Relaxed structures: NbC

One point defect at a time was put into NbC: C vacancy; Nb vacancy; C interstitial. The perfect cell has 32 atoms. Its lattice was held, and the atoms relaxed.

A neutral C vacancy in NbC (Fm-3m), 32-atom cell, relaxed in PBE (VASP):
{"group": "Im-3m", "cell": {"a": 8.966}, "sites": [["C", "6b", 0, 0, 0.5], ["C", "24h", 0, 0.2486, 0.2486], ["Nb", "8c", 0.25, 0.25, 0.25], ["Nb", "12d", 0, 0.25, 0.5], ["Nb", "12e", 0, 0, 0.2629]]}

A neutral Nb vacancy in NbC (Fm-3m), 32-atom cell, relaxed in PBE (VASP):
{"group": "Im-3m", "cell": {"a": 8.966}, "sites": [["C", "8c", 0.25, 0.25, 0.25], ["C", "12d", 0, 0.25, 0.5], ["C", "12e", 0, 0, 0.2517], ["Nb", "6b", 0, 0, 0.5], ["Nb", "24h", 0, 0.2452, 0.2452]]}

A neutral C interstitial in NbC (Fm-3m), 32-atom cell, relaxed in PBE (VASP):
{"group": "R3m", "cell": {"a": 12.679, "c": 7.764}, "sites": [["C", "3a", 0, 0, 0.0646], ["C", "3a", 0, 0, 0.7413], ["C", "9b", 0.0011, 0.5005, 0.7527], ["C", "9b", 0.0865, 0.1731, 0.4343], ["C", "9b", 0.1411, 0.0706, 0.0917], ["C", "18c", 0.0015, 0.2554, 0.7521], ["Nb", "3a", 0, 0, 0.3234], ["Nb", "9b", 0.0884, 0.1769, 0.9024], ["Nb", "9b", 0.1671, 0.3342, 0.5836], ["Nb", "9b", 0.176, 0.088, 0.5967], ["Nb", "18c", 0, 0.2513, 0.254]]}
